Relaxed structures: Ni2SiO4

In Ni2SiO4, one Ni atom in 8 was replaced by Al or Bi. All runs used one cell of 28 atoms, in which the atoms and the lattice relaxed.

Al substituting for Ni in Ni2SiO4 (Fd-3m), 1 in 8, spin-polarized, relaxed in PBE (GPAW):
{"group": "P2/m", "cell": {"a": 5.822, "b": 5.678, "c": 8.116, "beta": 91.46}, "sites": [["Al", "1a", 0, 0, 0], ["Ni", "1d", 0.5, 0, 0], ["Ni", "1f", 0, 0.5, 0.5], ["Ni", "1h", 0.5, 0.5, 0.5], ["Ni", "4o", 0.2561, 0.2502, 0.7469], ["O", "2m", 0.0144, 0, 0.2398], ["O", "2m", 0.4843, 0, 0.2548], ["O", "2n", 0.0083, 0.5, 0.2425], ["O", "2n", 0.4815, 0.5, 0.2368], ["O", "4o", 0.2314, 0.2519, 0.0059], ["O", "4o", 0.248, 0.2382, 0.4906], ["Si", "2m", 0.2496, 0, 0.3697], ["Si", "2n", 0.2384, 0.5, 0.1245]]}

Bi substituting for Ni in Ni2SiO4 (Fd-3m), 1 in 8, spin-polarized, relaxed in PBE (GPAW):
{"group": "P2/m", "cell": {"a": 5.886, "b": 5.909, "c": 8.282, "beta": 91.08}, "sites": [["Bi", "1d", 0.5, 0, 0], ["Ni", "1a", 0, 0, 0], ["Ni", "1f", 0, 0.5, 0.5], ["Ni", "1h", 0.5, 0.5, 0.5], ["Ni", "4o", 0.2425, 0.2524, 0.7442], ["O", "2m", 0.0147, 0, 0.2596], ["O", "2m", 0.486, 0, 0.282], ["O", "2n", 0.0096, 0.5, 0.2526], ["O", "2n", 0.4823, 0.5, 0.2439], ["O", "4o", 0.2266, 0.2783, 0.0087], ["O", "4o", 0.2447, 0.2405, 0.4967], ["Si", "2m", 0.2448, 0, 0.3864], ["Si", "2n", 0.2382, 0.5, 0.1341]]}
